Crystal record: Ti4Ga2CN (P-3m1)

This crystal was modelled from Ti4Al2CN (P-3m1; itself made from Ti2AlN by substitution) by replacing Al by Ga.

VASP relaxed the cell in PBEsol, with PBE PAW potentials (C, N, Ti_sv, Ga_d), a 520 eV cutoff, Gaussian smearing of 0.1 eV. A copy was also relaxed with the machine-learned potential SevenNet-0.

Computing times, on virtual CPUs of a shared server
Method | k-points | One run
PBEsol (VASP) | 15×15×3 | 3.1 min on 2 CPUs
r2SCAN (VASP) | 15×15×3 | 5.9 min on 6 CPUs
SevenNet-0 | n/a | under 1 s on 1 CPU
One run is the wall time to compute the 8-atom cell from scratch, at fixed geometry with those k-points, plus any analysis of its bands, orbitals and charges, which differs between methods.

The density of states is a broadened average over interpolated bands, and can be 20% or more from the value at the Fermi level itself. The formation energy's elemental references include diamond-cubic C.

{"space_group": "P-3m1 (No. 164)", "abc_angstrom": [3.019, 3.019, 13.192], "angles": [90, 90, 120], "sites": [["C", "1a", 0, 0, 0], ["N", "1b", 0, 0, 0.5], ["Ga", "2d", 0.6667, 0.3333, 0.2516], ["Ti", "2d", 0.3333, 0.6667, 0.0868], ["Ti", "2d", 0.3333, 0.6667, 0.4153]]}

Formation energy (eV/atom): PBEsol gives −1.095, SevenNet-0 gives −1.053
Volume per atom (Å³): PBEsol gives 13.02, SevenNet-0 gives 13.49
Bulk modulus (GPa): SevenNet-0 gives 150
Density of states at E_F (states/eV per atom): PBEsol gives 0.41

It has no band gap in PBEsol, and the states at the Fermi level are mainly Ti d.

At 0 K, SevenNet-0 finds no imaginary vibration in a supercell of 32 atoms.